Relaxed structures: HfTiCo2Sb2

One point defect at a time was put into HfTiCo2Sb2: Co vacancy (next to 1 Hf, 4 Sb and 3 Ti); Hf-on-Sb antisite (4-fold site); Co-on-Hf antisite. The perfect cell has 24 atoms. Its lattice was held, and the atoms relaxed.

A neutral Co vacancy (next to 1 Hf, 4 Sb and 3 Ti) in HfTiCo2Sb2 (R3m), 24-atom cell, relaxed in PBEsol:
{"group": "R3m", "cell": {"a": 8.356, "c": 20.485}, "sites": [["Co", "3a", 0, 0, 0.8771], ["Co", "9b", 0.0023, 0.5011, 0.3732], ["Co", "9b", 0.1675, 0.3351, 0.2107], ["Hf", "3a", 0, 0, 0.4962], ["Hf", "9b", 0.1674, 0.3347, 0.8337], ["Sb", "3a", 0, 0, 0.2552], ["Sb", "3a", 0, 0, 0.7484], ["Sb", "9b", 0.0006, 0.5003, 0.2517], ["Sb", "9b", 0.167, 0.3341, 0.0803], ["Ti", "3a", 0, 0, 0.9991], ["Ti", "9b", 0.003, 0.5015, 0.0006]]}

A neutral Hf-on-Sb antisite (4-fold site) in HfTiCo2Sb2 (R3m), 24-atom cell, spin-polarized, relaxed in PBEsol:
{"group": "R3m", "cell": {"a": 8.356, "c": 20.485}, "sites": [["Co", "3a", 0, 0, 0.3721], ["Co", "3a", 0, 0, 0.8776], ["Co", "9b", 0.0003, 0.5002, 0.3732], ["Co", "9b", 0.0058, 0.5029, 0.8781], ["Hf", "3a", 0, 0, 0.2552], ["Hf", "3a", 0, 0, 0.4998], ["Hf", "9b", 0.1669, 0.3339, 0.8328], ["Sb", "3a", 0, 0, 0.7493], ["Sb", "9b", 0.1667, 0.3334, 0.0797], ["Sb", "9b", 0.1674, 0.3348, 0.5849], ["Ti", "3a", 0, 0, 0.9993], ["Ti", "9b", 0.1725, 0.3451, 0.3335]]}

A neutral Co-on-Hf antisite in HfTiCo2Sb2 (R3m), 24-atom cell, spin-polarized, relaxed in PBEsol:
{"group": "R3m", "cell": {"a": 8.356, "c": 20.485}, "sites": [["Co", "3a", 0, 0, 0.0006], ["Co", "3a", 0, 0, 0.377], ["Co", "3a", 0, 0, 0.8743], ["Co", "9b", 0.0002, 0.5001, 0.8736], ["Co", "9b", 0.1687, 0.3373, 0.7095], ["Hf", "9b", 0.1667, 0.3334, 0.3334], ["Sb", "3a", 0, 0, 0.2477], ["Sb", "3a", 0, 0, 0.7522], ["Sb", "9b", 0.0045, 0.5023, 0.751], ["Sb", "9b", 0.1693, 0.3386, 0.5823], ["Ti", "3a", 0, 0, 0.4996], ["Ti", "9b", 0.1669, 0.3338, 0.833]]}
